Nb3Co4Al5 (Pm)

This crystal was modelled from Ti3Co4Al5 (Pm; itself made from TiAl3 by substitution) by replacing Ti by Nb.

Method
The geometry is from PBEsol (420 eV cutoff) under symmetry constraints. Values from the machine-learned potential SevenNet-0 and r2SCAN follow a separate relaxation.

Computing times, on virtual CPUs of a shared Intel Xeon (Granite Rapids) server
Method | k-points | One run
PBEsol | 7×9×4 | 58 s on 4 CPUs
r2SCAN | 7×9×4 | 4.3 min on 2 CPUs
SevenNet-0 | n/a | under 1 s on 1 CPU
One run is the wall time to compute the 12-atom cell from scratch, at fixed geometry with those k-points, plus any analysis of its bands, orbitals and charges, which differs between methods.

The density of states is a broadened average over interpolated bands, and can be 20% or more from the value at the Fermi level itself. The properties listed below are for a state with no moment on Co.

Properties
Property | Method and value
Formation energy (eV/atom) | PBEsol gives −0.250, SevenNet-0 gives −0.349, r2SCAN gives −0.187
Volume per atom (Å³) | PBEsol gives 13.70, SevenNet-0 gives 14.16, r2SCAN gives 13.84
Bulk modulus (GPa) | SevenNet-0 gives 161
Density of states within 0.4 eV of E_F (states/eV per atom) | PBEsol gives 0.85, r2SCAN gives 0.77

It has no band gap in PBEsol, and the states at the Fermi level are mainly Co d and Nb d.

Stability
At 0 K, SevenNet-0 finds no imaginary vibration in a supercell of 48 atoms.

Structure
The crystal is monoclinic (Pm). Its primitive cell in fractional coordinates:
a, b, c = 5.362, 3.774, 8.552 Å; α, β, γ = 90°, 108.26°, 90°
Al 0.6607 0.5 0.84
Al 0.8469 0 0.6698
Al 0.4784 0.5 0.4877
Al 0.3243 0.5 0.1687
Al 0.484 0 0.9972
Nb 0.9904 0 0.0049
Nb 0.3289 0 0.6636
Nb 0.7096 0 0.3345
Co 0.1592 0.5 0.831
Co 0.9993 0.5 0.4925
Co 0.1768 0 0.3288
Co 0.8414 0.5 0.1812